Relaxed structures: HfSSe

The amount of N in HfSSe was varied, by putting it in place of one S atom (site 1 of 3) in cells of 27 and 18 atoms. In each cell the atoms and the lattice relaxed.

HfSSe (Cm), relaxed in PBE+D3(BJ) (VASP):
{"group": "Cm", "cell": {"a": 13.51, "b": 3.66, "c": 8.693, "beta": 105.39}, "sites": [["Hf", "2a", 0.1646, 0.5, 0.3384], ["Hf", "2a", 0.332, 0, 0.6616], ["Hf", "2a", 0.4992, 0.5, 0.0043], ["S", "2a", 0.1399, 0, 0.5253], ["S", "2a", 0.3567, 0.5, 0.4749], ["S", "2a", 0.4753, 0, 0.1932], ["Se", "2a", 0.0323, 0.5, 0.7987], ["Se", "2a", 0.201, 0, 0.1367], ["Se", "2a", 0.299, 0.5, 0.8669]]}

HfSSe (Cm), relaxed in r2SCAN+rVV10 (VASP):
{"group": "Cm", "cell": {"a": 13.759, "b": 3.689, "c": 8.828, "beta": 106.1}, "sites": [["Hf", "2a", 0.1652, 0.5, 0.3378], ["Hf", "2a", 0.3311, 0, 0.6624], ["Hf", "2a", 0.4996, 0.5, 0.0038], ["S", "2a", 0.1424, 0, 0.5213], ["S", "2a", 0.3539, 0.5, 0.4791], ["S", "2a", 0.4787, 0, 0.1899], ["Se", "2a", 0.0286, 0.5, 0.8015], ["Se", "2a", 0.1983, 0, 0.1397], ["Se", "2a", 0.3021, 0.5, 0.8645]]}

HfSSe (Cm), relaxed in rev-vdW-DF2 (CP2K):
{"group": "Cm", "cell": {"a": 13.716, "b": 3.687, "c": 8.802, "beta": 105.91}, "sites": [["Hf", "2a", 0.1644, 0.5, 0.3387], ["Hf", "2a", 0.3317, 0, 0.6617], ["Hf", "2a", 0.4997, 0.5, 0.0042], ["S", "2a", 0.1413, 0, 0.5234], ["S", "2a", 0.3547, 0.5, 0.4768], ["S", "2a", 0.4771, 0, 0.1912], ["Se", "2a", 0.0306, 0.5, 0.7995], ["Se", "2a", 0.1998, 0, 0.1389], ["Se", "2a", 0.3007, 0.5, 0.8656]]}

N substituting for S (site 1 of 3) in HfSSe (Cm), 11.1% N, relaxed in PBE+D3(BJ) (VASP):
27
Lattice="-2.4621 0 8.3708 -6.6833 -5.4408 -0.0826 6.6833 -5.4408 0.0826" pbc="T T T"
Se 2.385 -7.256 1.149
Se -4.286 -5.441 1.079
Se 2.385 -3.625 1.149
Se -0.917 -9.036 1.625
Se -0.917 -1.846 1.625
Se -0.94 -5.441 1.699
Hf -5.28 -7.237 2.798
Hf 1.438 -5.441 2.846
Hf -5.28 -3.645 2.798
S -2.994 -7.244 3.964
S 3.69 -5.441 4.026
S -2.994 -3.637 3.964
S 0.618 -7.249 4.406
S -6.043 -5.441 4.35
S 0.618 -3.632 4.406
Hf -3.794 -9.061 5.497
Hf -3.794 -1.821 5.497
Hf -3.672 -5.441 5.625
S -1.616 -9.05 6.758
S -1.616 -1.831 6.758
N -2.193 -5.441 7.039
Se -4.86 -7.292 7.166
Se -4.86 -3.589 7.166
Se 1.863 -5.441 7.256
Hf -2.402 -7.102 8.209
Hf -2.402 -3.78 8.209
Hf -9.117 -5.441 8.255

N substituting for S (site 1 of 3) in HfSSe (Cm), 11.1% N, relaxed in r2SCAN+rVV10 (VASP):
27
Lattice="-2.5351 0 8.4851 -6.7713 -5.491 -0.0513 6.7713 -5.491 0.0513" pbc="T T T"
Se -4.389 -5.491 1.135
Se 2.364 -7.319 1.169
Se 2.364 -3.663 1.169
Se -0.882 -9.124 1.624
Se -0.882 -1.858 1.624
Se -0.913 -5.491 1.705
Hf -5.346 -7.302 2.853
Hf 1.458 -5.491 2.87
Hf -5.346 -3.68 2.853
S -3.084 -7.307 4.068
S 3.684 -5.491 4.093
S -3.084 -3.675 4.068
S 0.651 -7.318 4.417
S -6.102 -5.491 4.391
S 0.651 -3.664 4.417
Hf -3.877 -9.142 5.586
Hf -3.877 -1.84 5.586
Hf -3.761 -5.491 5.731
S -1.718 -9.126 6.878
S -1.718 -1.856 6.878
Se -4.928 -7.364 7.248
N -2.304 -5.491 7.162
Se -4.928 -3.618 7.248
Se 1.896 -5.491 7.305
Hf -2.494 -7.157 8.322
Hf -2.494 -3.825 8.322
Hf -9.281 -5.491 8.4

N substituting for S (site 1 of 3) in HfSSe (Cm), 11.1% N, relaxed in rev-vdW-DF2 (CP2K):
27
Lattice="-2.5513 0 8.4827 -6.7826 -5.4813 -0.0417 6.7826 -5.4813 0.0417" pbc="T T T"
Se -4.38 -5.481 1.131
Se 2.389 -7.307 1.159
Se 2.389 -3.656 1.159
Se -0.915 -9.104 1.637
Se -0.915 -1.859 1.637
Se -0.939 -5.481 1.712
Hf -5.366 -7.289 2.861
Hf 1.45 -5.481 2.87
Hf -5.366 -3.673 2.861
S -3.083 -7.296 4.056
S 3.698 -5.481 4.074
S -3.083 -3.667 4.056
S 0.634 -7.305 4.425
S -6.13 -5.481 4.41
S 0.634 -3.658 4.425
Hf -3.882 -9.127 5.584
Hf -3.882 -1.836 5.584
Hf -3.765 -5.481 5.726
S -1.713 -9.115 6.869
S -1.713 -1.847 6.869
N -2.307 -5.481 7.156
Se -4.96 -7.349 7.254
Se 1.867 -5.481 7.301
Se -4.96 -3.614 7.254
Hf -2.501 -7.146 8.316
Hf -2.501 -3.816 8.316
Hf -9.315 -5.481 8.411

N substituting for S (site 1 of 3) in HfSSe (Cm), 16.7% N, relaxed in PBE+D3(BJ) (VASP):
18
Lattice="-6.5747 1.8059 -0.0697 0.0035 7.2365 -0.0026 2.4383 -3.614 -8.4301" pbc="T T T"
Se -1.754 -1.808 -7.325
Se -1.767 1.82 -7.317
Se 1.538 -1.805 -6.863
Se 1.502 1.807 -6.749
Hf -2.768 -0.017 -5.622
Hf -2.728 3.646 -5.586
S -0.486 -0.012 -4.428
S -0.468 3.626 -4.422
S -3.556 1.811 -4.087
S -3.523 5.434 -4.054
Hf -1.296 1.803 -2.898
Hf -1.162 5.428 -2.767
S -5.704 3.61 -1.691
N 0.297 5.43 -1.337
Se -2.364 3.581 -1.227
Se -2.382 7.268 -1.236
Hf -6.497 5.567 -0.242
Hf -6.515 8.899 -0.242

N substituting for S (site 1 of 3) in HfSSe (Cm), 16.7% N, relaxed in r2SCAN+rVV10 (VASP):
18
Lattice="-6.6536 1.8224 -0.0262 0.0033 7.3016 -0.0015 2.5244 -3.648 -8.5536" pbc="T T T"
Se -1.767 -1.828 -7.384
Se -1.783 1.84 -7.374
Se 1.656 -1.825 -6.992
Se 1.611 1.823 -6.869
Hf -2.744 -0.018 -5.679
Hf -2.707 3.679 -5.642
S -0.491 -0.016 -4.437
S -0.475 3.662 -4.428
S -3.528 1.825 -4.157
S -3.5 5.483 -4.126
Hf -1.296 1.819 -2.921
Hf -1.17 5.477 -2.774
S -5.809 3.642 -1.639
Se -2.355 3.611 -1.261
N 0.268 5.478 -1.328
Se -2.37 7.336 -1.269
Hf -6.591 5.626 -0.2
Hf 0.047 7.147 -0.174

N substituting for S (site 1 of 3) in HfSSe (Cm), 16.7% N, relaxed in rev-vdW-DF2 (CP2K):
18
Lattice="-6.681 1.8186 -0.0351 0.0043 7.2897 -0.0026 2.5228 -3.6405 -8.527" pbc="T T T"
Se -1.771 -1.825 -7.383
Se -1.782 1.835 -7.375
Se 1.627 -1.817 -6.944
Se 1.591 1.821 -6.828
Hf -2.771 -0.017 -5.666
Hf -2.727 3.673 -5.628
S -0.49 -0.016 -4.446
S -0.471 3.656 -4.439
S -3.554 1.824 -4.132
S -3.526 5.473 -4.1
Hf -1.295 1.816 -2.924
Hf -1.17 5.468 -2.775
S -5.82 3.634 -1.658
N 0.271 5.471 -1.331
Se -2.394 7.325 -1.258
Se -2.376 3.604 -1.249
Hf -6.614 5.615 -0.212
Hf 0.049 7.137 -0.174
